Crystal record: ZrTiPt2Cu2In2 (P-4m2)

ZrTiPt2Cu2In2 was derived from ZrTiPd2Cu2In2 (P-4m2) by replacing Pd by Pt.

Method
r2SCAN: meta-GGA DFT, gave the structure
HSE06: hybrid DFT, relaxed for itself
PBEsol: plane-wave DFT, relaxed for itself
MACE-MPA-0: machine-learned potential, relaxed for itself

Computing times, on virtual CPUs of a shared AMD EPYC server
Method | k-points | One run
r2SCAN | 8×8×6 | 1.9 min on 1 CPU
PBEsol | 8×8×6 | 65 s on 1 CPU
r2SCAN (second run) | 8×8×6 | 64 s on 1 CPU
HSE06 | 7×7×5 | 70 s on 6 CPUs
MACE-MPA-0 | n/a | under 1 s on 1 CPU
One run is the wall time to compute the 8-atom cell from scratch, at fixed geometry with those k-points, plus any analysis of its bands, orbitals and charges, which differs between methods.

A machine-learned potential finds that this structure, once disturbed, distorts and gains at least 6 meV per atom. HSE06 tends to make a metal's bands too wide and its moments too large, so a GGA is often nearer to measurement. The density of states is a broadened average over interpolated bands, and can be 20% or more from the value at the Fermi level itself.

Structure
The crystal is tetragonal (P-4m2). Its primitive cell in extended XYZ format, in Å:
8
Lattice="4.5219 0 0 0 4.5219 0 0 0 6.4708" pbc="T T T"
Ti 2.261 2.261 3.235
Cu 0 2.261 4.715
Cu 2.261 0 1.756
Zr 0 0 0
Pt 0 2.261 1.677
Pt 2.261 0 4.794
In 2.261 2.261 0
In 0 0 3.235

Properties
Property | r2SCAN | HSE06 | PBEsol | MACE-MPA-0
Formation energy (eV/atom) | −0.599 | −0.672 | −0.542 | −0.518
Volume per atom (Å³) | 16.54 | 16.53 | 16.24 | 16.92
Bulk modulus (GPa) | n/a | 156 | n/a | n/a
Density of states at E_F (states/eV per atom) | 0.39 | 0.24 | 0.42 | n/a
Shear modulus (GPa) | n/a | 40 | n/a | n/a
Debye temperature from elasticity (K) | n/a | 249 | n/a | n/a
Highest phonon at Γ (cm⁻¹) | 225 | 230 | n/a | 203

It has no band gap in r2SCAN. It has none in HSE06 either.

Stability
At 0 K, r2SCAN finds a vibration that is very soft or unstable, though HSE06 finds no imaginary vibration at the zone centre.